Relaxed structures: Mg4GeSiO8

In Mg4GeSiO8, every Ge atom was replaced by Ti or Sn. Each began in the structure of Mg4GeSiO8, and the atoms and the lattice relaxed within its symmetry.

Mg4GeSiO8 (P3m1), relaxed in revPBE (SIESTA):
{"group": "P3m1", "cell": {"a": 6.131, "c": 4.963}, "sites": [["Ge", "1c", "2/3", "1/3", 0.9377], ["Mg", "1b", "1/3", "2/3", 0.9897], ["Mg", "3d", 0.3293, 0.1646, 0.5028], ["O", "1a", 0, 0, 0.7402], ["O", "1c", "2/3", "1/3", 0.294], ["O", "3d", 0.1429, 0.2858, 0.2217], ["O", "3d", 0.5145, 0.029, 0.7638], ["Si", "1a", 0, 0, 0.0736]]}

Mg4TiSiO8 (P3m1), relaxed in revPBE (SIESTA):
{"group": "P3m1", "cell": {"a": 6.134, "c": 5.008}, "sites": [["Mg", "1b", "1/3", "2/3", 0.9836], ["Mg", "3d", 0.3297, 0.1649, 0.5014], ["O", "1a", 0, 0, 0.7402], ["O", "1c", "2/3", "1/3", 0.3043], ["O", "3d", 0.1427, 0.2854, 0.2194], ["O", "3d", 0.5136, 0.0271, 0.7663], ["Si", "1a", 0, 0, 0.0723], ["Ti", "1c", "2/3", "1/3", 0.9385]]}

Mg4SnSiO8 (P3m1), relaxed in revPBE (SIESTA):
{"group": "P3m1", "cell": {"a": 6.195, "c": 5.118}, "sites": [["Mg", "1b", "1/3", "2/3", 0.9635], ["Mg", "3d", 0.3246, 0.1623, 0.5081], ["O", "1a", 0, 0, 0.7466], ["O", "1c", "2/3", "1/3", 0.3347], ["O", "3d", 0.1414, 0.2827, 0.2175], ["O", "3d", 0.5052, 0.0104, 0.7497], ["Si", "1a", 0, 0, 0.0741], ["Sn", "1c", "2/3", "1/3", 0.9551]]}

Mg4SnSiO8 (P3m1), held on the lattice of Mg4GeSiO8, relaxed in PBEsol (VASP):
{"group": "P3m1", "cell": {"a": 5.968, "c": 4.871}, "sites": [["Mg", "1b", "1/3", "2/3", 0.9776], ["Mg", "3d", 0.3244, 0.1622, 0.5077], ["O", "1a", 0, 0, 0.7361], ["O", "1c", "2/3", "1/3", 0.3384], ["O", "3d", 0.1448, 0.2896, 0.2167], ["O", "3d", 0.5021, 0.0041, 0.7503], ["Si", "1a", 0, 0, 0.0706], ["Sn", "1c", "2/3", "1/3", 0.9531]]}

Mg4SnSiO8 (P3m1), held on the lattice of Mg4GeSiO8, relaxed in r2SCAN (VASP):
{"group": "P3m1", "cell": {"a": 5.954, "c": 4.856}, "sites": [["Mg", "1b", "1/3", "2/3", 0.9756], ["Mg", "3d", 0.3244, 0.1622, 0.5078], ["O", "1a", 0, 0, 0.7376], ["O", "1c", "2/3", "1/3", 0.3382], ["O", "3d", 0.1442, 0.2885, 0.2168], ["O", "3d", 0.5022, 0.0044, 0.7502], ["Si", "1a", 0, 0, 0.0713], ["Sn", "1c", "2/3", "1/3", 0.9529]]}

Mg4SnSiO8 (P3m1), held on the lattice of Mg4GeSiO8, relaxed in revPBE (SIESTA):
{"group": "P3m1", "cell": {"a": 6.131, "c": 4.963}, "sites": [["Mg", "1b", "1/3", "2/3", 0.9729], ["Mg", "3d", 0.3235, 0.1618, 0.5077], ["O", "1a", 0, 0, 0.7398], ["O", "1c", "2/3", "1/3", 0.34], ["O", "3d", 0.1426, 0.2852, 0.2172], ["O", "3d", 0.5029, 0.0058, 0.7489], ["Si", "1a", 0, 0, 0.0724], ["Sn", "1c", "2/3", "1/3", 0.9533]]}
